Computed properties of CoNi5Mg2C2 (I4/mmm)

This crystal was built from Co3ZnC (Pm-3m) by replacing Zn by Mg, then replacing 83.3% of the Co by Ni in an ordered pattern.

PBEsol: plane-wave DFT, gave the structure
SevenNet-0: machine-learned potential, relaxed for itself
r2SCAN: meta-GGA DFT, relaxed for itself

Computing times, on virtual CPUs of a shared Intel Xeon server
Method | k-points | One run
PBEsol | 9×9×9 | 2.9 min on 1 CPU
r2SCAN | 9×9×9 | 1.8 min on 2 CPUs
SevenNet-0 | n/a | under 1 s on 1 CPU
PBEsol+DMFT (w2dynamics) | 10×10×10 | not given
One run is the wall time to compute the 10-atom cell from scratch, at fixed geometry with those k-points, plus any analysis of its bands, orbitals and charges, which differs between methods. DMFT's k-points and times are for primitive cells, which can have fewer atoms, and one run covers its bands and all the iterations of its loop.

The formation energy's elemental references include diamond-cubic C. The density of states is a broadened average over interpolated bands, and can be 20% or more from the value at the Fermi level itself. The spins were started parallel, and another order may lie lower.

Tetragonal, I4/mmm (No. 139), with a = 5.352 Å, c = 7.456 Å
C 4e (0, 0, 0.252)
Ni 8f (1/4, 1/4, 1/4), 2a (0, 0, 0)
Co 2b (0, 0, 1/2)
Mg 4c (0, 1/2, 0)

At 0 K, PBEsol finds no imaginary vibration at the zone centre, though SevenNet-0 finds it unstable, with imaginary vibration at the zone centre (down to 61i cm⁻¹).

Property | Method and value
Formation energy (eV/atom) | PBEsol gives −0.159, SevenNet-0 gives −0.154
Spin moment per atom (μB) | PBEsol gives 0.11, r2SCAN gives 0.21
Volume per atom (Å³) | PBEsol gives 10.68, SevenNet-0 gives 11.06
Bulk modulus (GPa) | PBEsol gives 194, SevenNet-0 gives 145
Density of states within 0.4 eV of E_F (states/eV per atom) | PBEsol gives 0.69, r2SCAN gives 0.55
Shear modulus (GPa) | PBEsol gives 73, SevenNet-0 gives 25
Debye temperature from elasticity (K) | PBEsol gives 504, SevenNet-0 gives 299

It has no band gap in PBEsol. Dynamical mean-field theory (PBEsol+DMFT in w2dynamics; U = 7.3 eV and J = 0.88 eV on Co d; U = 8.5 eV and J = 0.93 eV on Ni d) describes the paramagnet at 600 K. Such results depend on U and J. The paramagnet is a Fermi liquid. It has a mass enhancement of 1.4 and no large unscreened d moment.

The measured lattice constant a is 3.81 Å (Hayward et al., 2001; on samples of about this composition whose sites are disordered), while PBEsol gives 3.766 Å for the parent's cell size.